Relaxed structures: BaCr2As2

In BaCr2As2, every Cr atom was replaced by Fe, Cu or Mo. Each began in the structure of BaCr2As2, and the atoms and the lattice relaxed within its symmetry.

BaCr2As2 (I4/mmm), spin-polarized, relaxed in RPBE (GPAW):
{"group": "I4/mmm", "cell": {"a": 4.091, "c": 13.668}, "sites": [["As", "4e", 0, 0, 0.3593], ["Ba", "2a", 0, 0, 0], ["Cr", "4d", 0, 0.5, 0.25]]}

BaCr2As2 (I4/mmm), spin-polarized, relaxed in optB88-vdW (SIESTA):
{"group": "I4/mmm", "cell": {"a": 3.995, "c": 13.657}, "sites": [["As", "4e", 0, 0, 0.3616], ["Ba", "2a", 0, 0, 0], ["Cr", "4d", 0, 0.5, 0.25]]}

BaFe2As2 (I4/mmm), spin-polarized, relaxed in RPBE (GPAW):
{"group": "I4/mmm", "cell": {"a": 4.057, "c": 13.086}, "sites": [["As", "4e", 0, 0, 0.3501], ["Ba", "2a", 0, 0, 0], ["Fe", "4d", 0, 0.5, 0.25]]}

BaFe2As2 (I4/mmm), spin-polarized, relaxed in optB88-vdW (SIESTA):
{"group": "I4/mmm", "cell": {"a": 4.005, "c": 12.727}, "sites": [["As", "4e", 0, 0, 0.3528], ["Ba", "2a", 0, 0, 0], ["Fe", "4d", 0, 0.5, 0.25]]}

BaCu2As2 (I4/mmm), relaxed in PBE (VASP):
{"group": "I4/mmm", "cell": {"a": 4.271, "c": 11.522}, "sites": [["As", "4e", 0, 0, 0.3613], ["Ba", "2a", 0, 0, 0], ["Cu", "4d", 0, 0.5, 0.25]]}

BaCu2As2 (I4/mmm), relaxed in RPBE (GPAW):
{"group": "I4/mmm", "cell": {"a": 4.325, "c": 11.755}, "sites": [["As", "4e", 0, 0, 0.3604], ["Ba", "2a", 0, 0, 0], ["Cu", "4d", 0, 0.5, 0.25]]}

BaCu2As2 (I4/mmm), relaxed in optB88-vdW (SIESTA):
{"group": "I4/mmm", "cell": {"a": 4.279, "c": 11.497}, "sites": [["As", "4e", 0, 0, 0.3627], ["Ba", "2a", 0, 0, 0], ["Cu", "4d", 0, 0.5, 0.25]]}

BaMo2As2 (I4/mmm), relaxed in RPBE (GPAW):
{"group": "I4/mmm", "cell": {"a": 3.964, "c": 14.681}, "sites": [["As", "4e", 0, 0, 0.3657], ["Ba", "2a", 0, 0, 0], ["Mo", "4d", 0, 0.5, 0.25]]}

BaMo2As2 (I4/mmm), relaxed in optB88-vdW (SIESTA):
{"group": "I4/mmm", "cell": {"a": 3.926, "c": 14.615}, "sites": [["As", "4e", 0, 0, 0.3691], ["Ba", "2a", 0, 0, 0], ["Mo", "4d", 0, 0.5, 0.25]]}

BaMo2As2 (I4/mmm), held on the lattice of BaCr2As2, relaxed in PBE (VASP):
{"group": "I4/mmm", "cell": {"a": 3.973, "c": 13.696}, "sites": [["As", "4e", 0, 0, 0.37], ["Ba", "2a", 0, 0, 0], ["Mo", "4d", 0, 0.5, 0.25]]}

BaMo2As2 (I4/mmm), held on the lattice of BaCr2As2, relaxed in RPBE (GPAW):
{"group": "I4/mmm", "cell": {"a": 4.092, "c": 13.663}, "sites": [["As", "4e", 0, 0, 0.3665], ["Ba", "2a", 0, 0, 0], ["Mo", "4d", 0, 0.5, 0.25]]}

BaMo2As2 (I4/mmm), held on the lattice of BaCr2As2, relaxed in optB88-vdW (SIESTA):
{"group": "I4/mmm", "cell": {"a": 3.992, "c": 13.666}, "sites": [["As", "4e", 0, 0, 0.3716], ["Ba", "2a", 0, 0, 0], ["Mo", "4d", 0, 0.5, 0.25]]}
